Relaxed structures: CsCaSbBr6

Films of CsCaSbBr6 with (11-20) faces were cut to different thicknesses. Each has the bulk's composition, and bare surfaces. Indices refer to the conventional cell of the ordered crystal (P312). The in-plane lattice was held at the bulk's, and all atoms relaxed.

CsCaSbBr6 (P312), relaxed in PBEsol:
{"group": "P312", "cell": {"a": 7.338, "c": 7.947}, "sites": [["Br", "6l", 0.3749, 0.0068, 0.7057], ["Ca", "1d", "1/3", "2/3", 0.5], ["Cs", "1a", 0, 0, 0], ["Sb", "1f", "2/3", "1/3", 0.5]]}

The (11-20) surface of CsCaSbBr6 (P312), 3.7 Å film, relaxed in HSE06:
9
Lattice="8.0969 0 0 0 12.91 0 0 0 15.7992" pbc="T T F"
Br 3.237 12.906 6.088
Br 5.959 3.637 6.755
Br 5.962 9.362 7.136
Ca 4.048 2.125 7.9
Cs 0 6.092 7.9
Sb 4.048 10.976 7.9
Br 2.135 9.362 8.664
Br 2.138 3.637 9.044
Br 4.86 12.906 9.711

The (11-20) surface of CsCaSbBr6 (P312), 3.7 Å film, relaxed in PBEsol:
9
Lattice="7.9473 0 0 0 12.709 0 0 0 15.7992" pbc="T T F"
Br 3.229 12.699 6.074
Br 5.876 3.591 6.783
Br 5.951 9.203 7.199
Ca 3.974 2.09 7.9
Cs 0 6.041 7.9
Sb 3.974 10.783 7.9
Br 1.997 9.203 8.6
Br 2.071 3.591 9.016
Br 4.718 12.699 9.725

The (11-20) surface of CsCaSbBr6 (P312), 3.7 Å film, relaxed in r2SCAN:
9
Lattice="8.0966 0 0 0 12.8179 0 0 0 15.7992" pbc="T T F"
Br 3.265 12.81 6.07
Br 5.981 3.605 6.779
Br 6.009 9.283 7.174
Ca 4.048 2.11 7.9
Cs 0 6.108 7.9
Sb 4.048 10.883 7.9
Br 2.087 9.283 8.625
Br 2.116 3.605 9.02
Br 4.831 12.81 9.73

The (11-20) surface of CsCaSbBr6 (P312), 7.3 Å film, relaxed in HSE06:
18
Lattice="8.0969 0 0 0 12.91 0 0 0 19.4677" pbc="T T F"
Br 6.277 3.758 6.444
Br 5.812 8.808 7.43
Br 6.331 12.538 7.436
Sb 4.279 10.829 7.891
Br 2.648 0.479 8.078
Ca 4.933 2.122 8.099
Cs 7.732 5.911 8.772
Br 2.049 9.113 8.81
Br 3.288 4.538 9.054
Br 4.809 10.993 10.414
Br 6.048 2.658 10.658
Cs 0.365 12.366 10.696
Br 5.449 6.934 11.39
Ca 3.164 8.577 11.369
Sb 3.818 4.374 11.577
Br 2.285 2.353 12.038
Br 1.766 6.083 12.032
Br 1.82 10.213 13.023

The (11-20) surface of CsCaSbBr6 (P312), 7.3 Å film, relaxed in PBEsol:
18
Lattice="7.9473 0 0 0 12.709 0 0 0 19.4677" pbc="T T F"
Br 6.237 3.591 6.486
Br 6.248 12.377 7.547
Br 5.742 8.618 7.884
Br 2.538 0.431 7.97
Sb 4.157 10.689 7.989
Ca 4.807 2.094 8.16
Cs 7.609 5.681 8.847
Br 1.919 9.036 8.822
Br 3.434 4.671 8.925
Br 4.513 11.026 10.542
Br 6.029 2.682 10.646
Cs 0.338 12.036 10.62
Ca 3.14 8.449 11.307
Sb 3.79 4.335 11.479
Br 5.41 6.786 11.497
Br 2.205 2.264 11.584
Br 1.699 6.023 11.921
Br 1.71 9.945 12.981

The (11-20) surface of CsCaSbBr6 (P312), 7.3 Å film, relaxed in r2SCAN:
18
Lattice="8.0966 0 0 0 12.8179 0 0 0 19.4677" pbc="T T F"
Br 6.341 3.66 6.422
Br 6.32 12.453 7.476
Br 5.832 8.717 7.791
Br 2.604 0.48 7.984
Sb 4.241 10.763 7.951
Ca 4.906 2.123 8.089
Br 1.989 9.053 8.849
Cs 7.774 5.749 8.85
Br 3.472 4.683 8.969
Br 4.625 11.091 10.499
Br 6.107 2.644 10.619
Cs 0.323 12.158 10.617
Ca 3.19 8.531 11.379
Sb 3.856 4.354 11.516
Br 5.493 6.889 11.483
Br 2.264 2.308 11.677
Br 1.777 6.044 11.992
Br 1.756 10.069 13.045

The (11-20) surface of CsCaSbBr6 (P312), 11.0 Å film, relaxed in HSE06:
27
Lattice="8.0969 0 0 0 12.91 0 0 0 23.1362" pbc="T T F"
Br 5.966 3.75 6.366
Br 5.366 8.818 6.759
Br 5.755 12.627 6.905
Cs 7.95 6.241 7.808
Sb 4.048 10.789 7.851
Ca 4.522 2.164 8.027
Br 2.554 0.24 8.852
Br 2.772 4.258 9.069
Br 2.238 9.035 9.391
Br 5.471 10.679 10.028
Br 5.885 2.5 10.513
Br 5.779 6.419 10.74
Sb 4.048 4.368 11.568
Ca 4.048 8.547 11.568
Cs 0 12.787 11.568
Br 2.318 6.419 12.397
Br 2.211 2.5 12.623
Br 2.626 10.679 13.108
Br 5.859 9.035 13.745
Br 5.325 4.258 14.067
Br 5.542 0.24 14.285
Ca 3.575 2.164 15.11
Cs 0.147 6.241 15.329
Sb 4.049 10.789 15.286
Br 2.342 12.627 16.231
Br 2.731 8.818 16.377
Br 2.131 3.75 16.77

The (11-20) surface of CsCaSbBr6 (P312), 11.0 Å film, relaxed in PBEsol:
27
Lattice="7.9473 0 0 0 12.709 0 0 0 23.1362" pbc="T T F"
Br 5.917 3.719 6.459
Br 5.264 8.606 6.863
Br 5.712 12.453 6.989
Cs 7.816 6.185 7.894
Sb 3.966 10.626 7.933
Ca 4.474 2.13 8.072
Br 2.51 0.231 8.929
Br 2.719 4.192 9.071
Br 2.149 8.933 9.441
Br 5.399 10.506 10.116
Br 5.81 2.433 10.543
Br 5.728 6.329 10.783
Sb 3.974 4.287 11.568
Ca 3.974 8.406 11.568
Cs 0 12.549 11.568
Br 2.22 6.329 12.353
Br 2.138 2.433 12.594
Br 2.548 10.506 13.02
Br 5.798 8.933 13.695
Br 5.228 4.192 14.066
Br 5.437 0.231 14.207
Ca 3.474 2.13 15.064
Cs 0.132 6.185 15.242
Sb 3.981 10.626 15.204
Br 2.235 12.453 16.147
Br 2.683 8.606 16.273
Br 2.031 3.719 16.677

The (11-20) surface of CsCaSbBr6 (P312), 11.0 Å film, relaxed in r2SCAN:
27
Lattice="8.0966 0 0 0 12.8179 0 0 0 23.1362" pbc="T T F"
Br 6.004 3.759 6.419
Br 5.352 8.681 6.857
Br 5.791 12.539 6.943
Cs 8.011 6.243 7.859
Sb 4.04 10.713 7.883
Ca 4.555 2.153 8.046
Br 2.584 0.243 8.922
Br 2.783 4.235 9.057
Br 2.196 9.002 9.43
Br 5.456 10.615 10.078
Br 5.902 2.451 10.54
Br 5.794 6.379 10.736
Sb 4.048 4.322 11.568
Ca 4.048 8.479 11.568
Cs 0 12.622 11.568
Br 2.303 6.379 12.401
Br 2.195 2.451 12.597
Br 2.641 10.615 13.058
Br 5.901 9.002 13.707
Br 5.314 4.235 14.079
Br 5.513 0.243 14.215
Ca 3.542 2.153 15.09
Cs 0.085 6.243 15.278
Sb 4.056 10.713 15.253
Br 2.305 12.539 16.193
Br 2.745 8.681 16.279
Br 2.093 3.759 16.717

The (11-20) surface of CsCaSbBr6 (P312), 14.7 Å film, relaxed in HSE06:
36
Lattice="8.0969 0 0 0 12.91 0 0 0 26.8047" pbc="T T F"
Br 4.832 10.018 6.192
Br 6.001 4.201 6.692
Br 2.726 0.186 7.561
Br 6.522 0.074 7.711
Ca 4.66 2.325 8.091
Cs 0.084 6.532 8.168
Sb 4.571 11.172 8.384
Br 2.429 3.818 9.225
Br 2.638 9.167 9.181
Br 6.467 9.588 9.82
Br 5.642 5.913 10.728
Br 5.398 2.033 10.852
Cs 0.406 12.686 10.863
Ca 4.299 8.364 11.439
Sb 3.732 4.16 11.735
Br 2.228 6.454 12.274
Br 3.079 10.743 12.6
Br 2.04 2.301 13.05
Br 6.057 8.756 13.754
Br 5.018 4.288 14.205
Br 5.869 -0.001 14.531
Sb 4.365 10.615 15.07
Ca 3.798 1.909 15.365
Cs 7.691 6.231 15.942
Br 2.699 8.488 15.953
Br 2.455 12.368 16.077
Br 1.63 3.133 16.985
Br 5.459 2.712 17.624
Br 5.668 10.273 17.58
Sb 3.526 4.717 18.42
Cs 8.013 0.077 18.637
Ca 3.436 8.78 18.714
Br 1.574 6.529 19.094
Br 5.371 6.641 19.244
Br 2.096 10.656 20.113
Br 3.265 3.563 20.613

The (11-20) surface of CsCaSbBr6 (P312), 14.7 Å film, relaxed in PBEsol:
36
Lattice="7.9473 0 0 0 12.709 0 0 0 26.8047" pbc="T T F"
Br 4.779 9.818 6.322
Br 5.999 4.17 6.902
Br 2.678 0.195 7.683
Br 6.483 0.111 7.795
Ca 4.629 2.291 8.215
Cs 0.158 6.453 8.405
Sb 4.527 11.005 8.51
Br 2.33 3.682 9.264
Br 2.54 9.109 9.299
Br 6.399 9.409 9.943
Br 5.521 5.805 10.749
Cs 0.501 12.456 10.799
Br 5.277 1.943 10.963
Ca 4.212 8.224 11.495
Sb 3.595 4.078 11.754
Br 2.069 6.39 12.176
Br 3.154 10.681 12.55
Br 1.939 2.208 13.059
Br 6.008 8.562 13.746
Br 4.793 4.326 14.254
Br 5.878 0.035 14.628
Sb 4.353 10.432 15.051
Ca 3.735 1.869 15.31
Br 2.67 8.297 15.842
Cs 7.446 6.101 16.006
Br 2.426 12.16 16.056
Br 1.549 3.054 16.862
Br 5.408 2.755 17.506
Br 5.618 10.036 17.54
Sb 3.421 4.651 18.295
Cs 7.79 0.099 18.4
Ca 3.319 8.645 18.59
Br 1.464 6.465 19.009
Br 5.27 6.55 19.121
Br 1.948 10.525 19.902
Br 3.168 3.464 20.483

The (11-20) surface of CsCaSbBr6 (P312), 14.7 Å film, relaxed in r2SCAN:
36
Lattice="8.0966 0 0 0 12.8179 0 0 0 26.8047" pbc="T T F"
Br 4.881 9.909 6.283
Br 6.036 4.208 6.826
Br 2.738 0.169 7.596
Br 6.566 0.112 7.737
Ca 4.673 2.308 8.156
Cs 0.137 6.526 8.313
Sb 4.609 11.109 8.459
Br 2.368 3.728 9.233
Br 2.621 9.163 9.242
Br 6.503 9.499 9.9
Br 5.594 5.842 10.717
Cs 0.471 12.562 10.813
Br 5.336 1.958 10.931
Ca 4.298 8.299 11.471
Sb 3.657 4.119 11.742
Br 2.136 6.446 12.204
Br 3.206 10.759 12.566
Br 1.984 2.238 13.062
Br 6.112 8.647 13.743
Br 4.891 4.35 14.239
Br 5.961 0.037 14.601
Sb 4.439 10.528 15.063
Ca 3.799 1.89 15.334
Br 2.76 8.367 15.874
Cs 7.626 6.153 15.992
Br 2.503 12.251 16.087
Br 1.593 3.09 16.904
Br 5.476 2.754 17.562
Br 5.729 10.137 17.572
Sb 3.487 4.7 18.346
Cs 7.96 0.117 18.492
Ca 3.424 8.717 18.649
Br 1.531 6.521 19.068
Br 5.358 6.578 19.208
Br 2.061 10.617 19.979
Br 3.215 3.5 20.522
